Relaxed structures: CdSnZnO3

In CdSnZnO3, one Zn atom in 4 was replaced by Li, Cu or Ga. All runs used one cell of 24 atoms, in which the atoms and the lattice relaxed.

CdSnZnO3 (P21/m), relaxed in r2SCAN+D3(BJ) (our DFT code):
{"group": "P2_1/m", "cell": {"a": 5.036, "b": 4.321, "c": 7.507, "beta": 91.28}, "sites": [["Cd", "2e", 0.3122, 0.75, 0.8363], ["O", "2e", 0.202, 0.25, 0.7537], ["O", "2e", 0.2427, 0.25, 0.2434], ["O", "2e", 0.2963, 0.75, 0.4678], ["Sn", "2e", 0.1966, 0.75, 0.2003], ["Zn", "2e", 0.2933, 0.25, 0.5037]]}

CdSnZnO3 (P21/m), relaxed in rVV10 (our DFT code):
{"group": "P2_1/m", "cell": {"a": 5.23, "b": 4.424, "c": 7.567, "beta": 90.96}, "sites": [["Cd", "2e", 0.3102, 0.75, 0.8309], ["O", "2e", 0.1955, 0.25, 0.7542], ["O", "2e", 0.2539, 0.25, 0.2418], ["O", "2e", 0.3007, 0.75, 0.4693], ["Sn", "2e", 0.1975, 0.75, 0.1992], ["Zn", "2e", 0.2963, 0.25, 0.5043]]}

CdSnZnO3 (P21/m), relaxed in r2SCAN+rVV10 (our DFT code):
{"group": "P2_1/m", "cell": {"a": 4.993, "b": 4.338, "c": 7.508, "beta": 91.33}, "sites": [["Cd", "2e", 0.3095, 0.75, 0.8344], ["O", "2e", 0.2043, 0.25, 0.754], ["O", "2e", 0.2388, 0.25, 0.2434], ["O", "2e", 0.2948, 0.75, 0.4683], ["Sn", "2e", 0.1985, 0.75, 0.1998], ["Zn", "2e", 0.2904, 0.25, 0.5032]]}

CdSnZnO3 (P21/m), relaxed in BLYP+D3 (SIESTA):
{"group": "P2_1/m", "cell": {"a": 5.307, "b": 4.444, "c": 7.517, "beta": 91.0}, "sites": [["Cd", "2e", 0.3073, 0.75, 0.8274], ["O", "2e", 0.1938, 0.25, 0.755], ["O", "2e", 0.2622, 0.25, 0.2381], ["O", "2e", 0.3049, 0.75, 0.4706], ["Sn", "2e", 0.1984, 0.75, 0.1944], ["Zn", "2e", 0.2945, 0.25, 0.5027]]}

Li substituting for Zn in CdSnZnO3 (P21/m), 1 in 4, relaxed in r2SCAN+D3(BJ) (our DFT code):
24
Lattice="-4.9586 4.3142 1.3922 -4.9586 -4.3142 1.3922 2.2141 0 6.9496" pbc="T T T"
Cd -2.957 -1.079 2.062
O -3.437 -3.201 2.816
O -3.437 1.044 2.816
Sn -5.445 -3.175 3.112
Sn -5.445 1.018 3.112
O -5.62 3.236 3.304
O -5.729 -1.079 3.357
Cd -8.004 -1.079 3.564
O -0.418 1.031 3.754
Zn -0.337 -1.079 3.911
Zn -2.37 1.105 4.427
O -2.267 -1.079 4.631
O -5.377 1.126 5.147
Li -5.383 -1.079 5.345
Zn -7.329 1.052 5.819
O -7.307 -1.079 6.042
Cd 0.275 1.113 6.077
O -2.095 -3.233 6.36
O -2.095 1.076 6.36
Sn -2.247 -1.079 6.69
Sn -2.219 3.236 6.701
O -4.257 -1.079 6.948
O -4.253 3.236 6.984
Cd -4.684 1.044 7.47

Li substituting for Zn in CdSnZnO3 (P21/m), 1 in 4, relaxed in rVV10 (our DFT code):
24
Lattice="-5.1197 4.3961 1.464 -5.1197 -4.3961 1.464 2.2198 0 7.0725" pbc="T T T"
Cd -3.08 -1.099 2.149
O -3.585 -3.264 2.914
O -3.585 1.066 2.914
Sn -5.639 -3.232 3.229
Sn -5.639 1.034 3.229
O -5.879 3.297 3.426
O -5.988 -1.099 3.49
Cd -8.286 -1.099 3.724
O -0.476 1.049 3.842
Zn -0.403 -1.099 4
Zn -2.469 1.128 4.533
O -2.373 -1.099 4.738
O -5.596 1.149 5.306
Li -5.616 -1.099 5.51
Zn -7.589 1.07 5.997
O -7.561 -1.099 6.227
Cd 0.239 1.143 6.185
O -2.134 1.097 6.495
Sn -2.366 -1.099 6.842
Sn -2.345 3.297 6.86
O -4.423 -1.099 7.097
O -4.425 3.297 7.155
Cd -4.88 1.055 7.649
O -7.254 1.102 7.959

Li substituting for Zn in CdSnZnO3 (P21/m), 1 in 4, relaxed in r2SCAN+rVV10 (our DFT code):
24
Lattice="-4.9344 4.324 1.3801 -4.9344 -4.324 1.3801 2.2208 0 6.9513" pbc="T T T"
Cd -2.936 -1.081 2.057
O -3.406 -3.207 2.801
O -3.406 1.045 2.801
Sn -5.417 -3.18 3.095
Sn -5.417 1.018 3.095
O -5.689 -1.081 3.34
O -5.573 3.243 3.286
Cd -7.966 -1.081 3.552
O -0.403 1.033 3.751
Zn -0.315 -1.081 3.903
Zn -2.358 1.105 4.424
O -2.249 -1.081 4.622
O -5.337 1.129 5.131
Li -5.342 -1.081 5.327
Zn -7.292 1.057 5.804
O -7.271 -1.081 6.022
Cd 0.291 1.114 6.069
O -2.087 -3.24 6.357
O -2.087 1.078 6.357
Sn -2.22 -1.081 6.683
Sn -2.19 3.243 6.694
O -4.232 -1.081 6.941
O -4.227 3.243 6.976
Cd -4.644 1.048 7.449

Li substituting for Zn in CdSnZnO3 (P21/m), 1 in 4, relaxed in BLYP+D3 (SIESTA):
24
Lattice="-5.1737 4.4368 1.4739 -5.1737 -4.4368 1.4739 2.2066 0 6.9887" pbc="T T T"
O -0.83 -1.109 1.925
Cd -3.143 -1.109 2.191
O -3.637 -3.308 2.882
O -3.637 1.09 2.882
Sn -5.724 -3.274 3.187
Sn -5.724 1.056 3.187
O -6.06 -1.109 3.45
Cd -8.359 -1.109 3.755
O -0.523 1.04 3.819
Zn -0.424 -1.109 3.95
Zn -2.536 1.136 4.518
O -2.431 -1.109 4.679
O -5.697 1.178 5.293
Li -5.582 -1.109 5.415
Zn -7.71 1.082 5.992
Cd 0.208 1.151 6.119
O -7.653 -1.109 6.172
O -2.141 1.105 6.465
Sn -2.42 -1.109 6.822
Sn -2.386 3.328 6.823
O -4.501 -1.109 7.06
O -4.5 3.328 7.122
Cd -4.966 1.067 7.592
O -7.315 1.114 7.939

Cu substituting for Zn in CdSnZnO3 (P21/m), 1 in 4, spin-polarized, relaxed in r2SCAN+D3(BJ) (our DFT code):
24
Lattice="-4.8775 4.2652 1.4179 -4.8775 -4.2652 1.4179 2.2143 0 7.2001" pbc="T T T"
Cd -2.962 -1.066 2.101
O -3.356 -3.169 2.908
O -3.356 1.036 2.908
Sn -5.382 -3.19 3.141
Sn -5.382 1.057 3.141
O -5.628 -1.066 3.538
Cd -7.919 -1.066 3.577
O -5.515 3.199 3.579
O -0.383 1.175 3.792
Zn -0.219 -1.066 4.064
Zn -2.312 1.116 4.557
O -2.162 -1.066 4.807
O -2.544 3.199 4.882
O -5.26 0.957 5.209
Cu -5.054 -1.066 5.353
Zn -7.189 1.016 5.975
O -1.98 1.071 6.506
Cd 0.312 1.109 6.5
Sn -2.142 -1.066 6.862
Sn -2.204 3.199 6.901
O -4.197 -1.066 7.07
O -4.229 3.199 7.216
Cd -4.566 1.024 7.918
O -6.858 1.062 7.924

Cu substituting for Zn in CdSnZnO3 (P21/m), 1 in 4, spin-polarized, relaxed in rVV10 (our DFT code):
24
Lattice="-5.0995 4.3432 1.511 -5.0995 -4.3432 1.511 2.201 0 7.2806" pbc="T T T"
Cd -3.12 -1.086 2.234
O -0.776 -1.086 2.231
O -3.579 -3.228 3.014
O -3.579 1.057 3.014
Sn -5.651 -3.253 3.262
Sn -5.651 1.082 3.262
O -5.982 -1.086 3.677
Cd -8.29 -1.086 3.77
O -0.479 1.209 3.87
Zn -0.328 -1.086 4.156
Zn -2.451 1.158 4.648
O -2.304 -1.086 4.9
O -2.742 3.257 4.987
O -5.578 0.963 5.381
Cu -5.34 -1.086 5.507
Zn -7.551 1.014 6.159
O -2.067 1.097 6.622
Cd 0.233 1.14 6.562
Sn -2.312 -1.086 7.001
Sn -2.405 3.257 7.047
O -4.416 -1.086 7.225
O -4.476 3.257 7.384
Cd -4.867 1.032 8.073
O -7.166 1.074 8.133

Cu substituting for Zn in CdSnZnO3 (P21/m), 1 in 4, spin-polarized, relaxed in r2SCAN+rVV10 (our DFT code):
24
Lattice="-4.819 4.2833 1.3938 -4.819 -4.2833 1.3938 2.2265 0 7.211" pbc="T T T"
Cd -2.922 -1.071 2.091
O -3.29 -3.179 2.886
O -3.29 1.037 2.886
Sn -5.321 -3.199 3.114
Sn -5.321 1.057 3.114
O -5.538 -1.071 3.507
O -5.415 3.213 3.537
Cd -7.835 -1.071 3.559
O -0.351 1.187 3.788
Zn -0.14 -1.071 4.042
Zn -2.278 1.11 4.555
O -2.108 -1.071 4.793
O -2.552 3.213 4.883
O -5.17 0.955 5.182
Cu -4.961 -1.071 5.32
Zn -7.097 1.031 5.949
O -1.95 -3.218 6.501
O -1.95 1.076 6.501
Cd 0.352 1.118 6.489
Sn -2.069 -1.071 6.847
Sn -2.143 3.213 6.896
O -4.133 -1.071 7.048
O -4.171 3.213 7.218
Cd -4.467 1.024 7.883

Cu substituting for Zn in CdSnZnO3 (P21/m), 1 in 4, spin-polarized, relaxed in BLYP+D3 (SIESTA):
24
Lattice="-5.142 4.2615 1.5901 -5.142 -4.2615 1.5901 2.1709 0 7.5122" pbc="T T T"
Cd -3.236 -1.065 2.253
O -0.92 -1.065 2.342
O -3.639 -3.163 3.157
O -3.639 1.032 3.157
Sn -5.745 -3.191 3.426
Sn -5.745 1.06 3.426
Cd -8.49 -1.065 3.872
O -6.186 -1.065 3.902
O -0.522 1.177 3.984
Zn -0.189 -1.065 4.246
Zn -2.488 1.138 4.812
O -2.294 -1.065 5.079
O -3.127 3.196 5.275
O -5.664 0.954 5.574
Cu -5.378 -1.065 5.705
Zn -7.63 0.993 6.402
O -1.961 1.129 6.779
Cd 0.315 1.169 6.848
Sn -2.249 -1.065 7.182
Sn -2.502 3.196 7.318
O -4.402 -1.065 7.435
O -4.593 3.196 7.733
O -7.103 1.001 8.369
Cd -4.827 0.962 8.438

Ga substituting for Zn in CdSnZnO3 (P21/m), 1 in 4, relaxed in r2SCAN+D3(BJ) (our DFT code):
24
Lattice="-5.0284 4.2731 1.5238 -5.0284 -4.2731 1.5238 2.1428 0 7.2482" pbc="T T T"
Cd -3.147 -1.068 2.292
O -0.78 -1.068 2.253
O -3.593 -3.213 3.086
O -3.593 1.076 3.086
Sn -5.624 -3.224 3.274
Sn -5.624 1.088 3.274
O -5.777 -1.068 3.743
Cd -8.179 -1.068 3.802
O -0.546 1.187 3.855
Zn -0.424 -1.068 4.149
Zn -2.476 1.029 4.663
O -2.301 -1.068 4.93
O -5.574 0.949 5.379
Ga -5.534 -1.068 5.623
Zn -7.505 1.108 6.186
O -7.271 -1.068 6.425
Cd 0.242 1.052 6.487
O -2.108 1.072 6.586
Sn -2.305 -1.068 7.018
Sn -2.261 3.205 7.021
O -4.371 -1.068 7.103
O -4.294 3.205 7.193
Cd -4.787 1.085 8.01
O -7.136 1.064 8.11

Ga substituting for Zn in CdSnZnO3 (P21/m), 1 in 4, relaxed in rVV10 (our DFT code):
24
Lattice="-5.1589 4.3801 1.5755 -5.1589 -4.3801 1.5755 2.1541 0 7.3479" pbc="T T T"
O -0.852 -1.095 2.3
Cd -3.244 -1.095 2.37
O -3.7 -3.292 3.148
O -3.7 1.102 3.148
Sn -5.778 -3.304 3.353
Sn -5.778 1.114 3.353
O -5.991 -1.095 3.826
Cd -8.413 -1.095 3.932
O -0.583 1.225 3.921
Zn -0.46 -1.095 4.218
Zn -2.559 1.054 4.748
O -2.378 -1.095 5.014
O -5.742 0.965 5.497
Ga -5.71 -1.095 5.742
Zn -7.718 1.136 6.323
O -7.484 -1.095 6.556
Cd 0.222 1.077 6.563
O -2.149 1.099 6.695
Sn -2.399 -1.095 7.144
Sn -2.353 3.285 7.143
O -4.517 -1.095 7.252
O -4.434 3.285 7.332
Cd -4.937 1.113 8.139
O -7.308 1.091 8.271

Ga substituting for Zn in CdSnZnO3 (P21/m), 1 in 4, relaxed in r2SCAN+rVV10 (our DFT code):
24
Lattice="-5.0091 4.2791 1.5124 -5.0091 -4.2791 1.5124 2.1501 0 7.2453" pbc="T T T"
O -0.764 -1.07 2.246
Cd -3.131 -1.07 2.29
O -3.569 -3.218 3.071
O -3.569 1.078 3.071
Sn -5.601 -3.229 3.257
Sn -5.601 1.089 3.257
O -5.742 -1.07 3.724
Cd -8.143 -1.07 3.788
O -0.532 1.189 3.851
Zn -0.409 -1.07 4.14
Zn -2.466 1.031 4.657
O -2.288 -1.07 4.92
O -5.541 0.95 5.363
Ga -5.5 -1.07 5.604
Zn -7.475 1.109 6.169
O -7.239 -1.07 6.404
Cd 0.253 1.054 6.474
O -2.098 1.074 6.579
Sn -2.28 -1.07 7.01
Sn -2.239 3.209 7.012
O -4.348 -1.07 7.092
O -4.272 3.209 7.182
Cd -4.756 1.086 7.986
O -7.107 1.066 8.092

Ga substituting for Zn in CdSnZnO3 (P21/m), 1 in 4, relaxed in BLYP+D3 (SIESTA):
24
Lattice="-5.1702 4.3988 1.5846 -5.1702 -4.3988 1.5846 2.152 0 7.3686" pbc="T T T"
O -0.904 -1.1 2.305
Cd -3.291 -1.1 2.377
O -3.701 -3.304 3.145
O -3.701 1.104 3.145
Sn -5.812 -3.32 3.357
Sn -5.812 1.121 3.357
O -6.042 -1.1 3.832
Cd -8.463 -1.1 3.949
O -0.585 1.218 3.942
Zn -0.442 -1.1 4.217
Zn -2.592 1.054 4.781
O -2.387 -1.1 5.021
O -5.755 0.982 5.527
Ga -5.714 -1.1 5.751
Zn -7.763 1.145 6.366
O -7.524 -1.1 6.559
Cd 0.25 1.071 6.597
O -2.111 1.102 6.715
Sn -2.393 -1.1 7.182
Sn -2.327 3.299 7.172
O -4.545 -1.1 7.305
O -4.445 3.299 7.37
Cd -4.92 1.128 8.181
O -7.281 1.097 8.3
